LiAgTa2Te6 (C2/m)

The starting structure is that of AgTaS3 (Cmcm), with half of the Ag replaced by Li and S replaced by Te in one ordered arrangement.

Method
PBEsol: plane-wave DFT, gave the structure
PET-OMAD-S: machine-learned potential, relaxed for itself

Computing times, on virtual CPUs of a shared Intel Xeon (Granite Rapids) server
Method | k-points | One run
PBEsol | 8×8×4 | 1.7 min on 4 CPUs
r2SCAN | 8×8×4 | 5 min on 1 CPU
PET-OMAD-S | n/a | under 1 s on 1 CPU
One run is the wall time to compute the 10-atom cell from scratch, at fixed geometry with those k-points, plus any analysis of its bands, orbitals and charges, which differs between methods.

The density of states is a broadened average over interpolated bands, and can be 20% or more from the value at the Fermi level itself. The orbitals' densities at the program's own Fermi level add up to more than the PBEsol density of states. Two such values in three are over 10% too low, and some by half.

Structure
data_LiAgTa2Te6
_symmetry_space_group_name_H-M 'C2/m'
_symmetry_Int_Tables_number 12
_cell_length_a 15.267
_cell_length_b 3.658
_cell_length_c 8.84
_cell_angle_alpha 90
_cell_angle_beta 90.86
_cell_angle_gamma 90
loop_
_atom_site_label
_atom_site_fract_x
_atom_site_fract_y
_atom_site_fract_z
Li1 0 0 0
Ag1 0 0 0.5
Te1 0.3343 0 0.5649
Te2 0.6639 0 0.0629
Te3 0.0969 0 0.7519
Ta1 0.2624 0 0.2503

Stability
At 0 K, PBEsol finds it unstable, with imaginary vibration at the zone centre (down to 45i cm⁻¹).

Properties
Property | PBEsol | PET-OMAD-S
Formation energy (eV/atom) | −0.360 | −0.354
Volume per atom (Å³) | 24.68 | 24.81
Bulk modulus (GPa) | 54 | 53
Density of states at E_F (states/eV per atom) | 0.16 | n/a
Shear modulus (GPa) | 28 | 25
Highest phonon at Γ (cm⁻¹) | 446 | 437

It has no band gap in PBEsol, and the states at the Fermi level are mainly Ta d and Te p.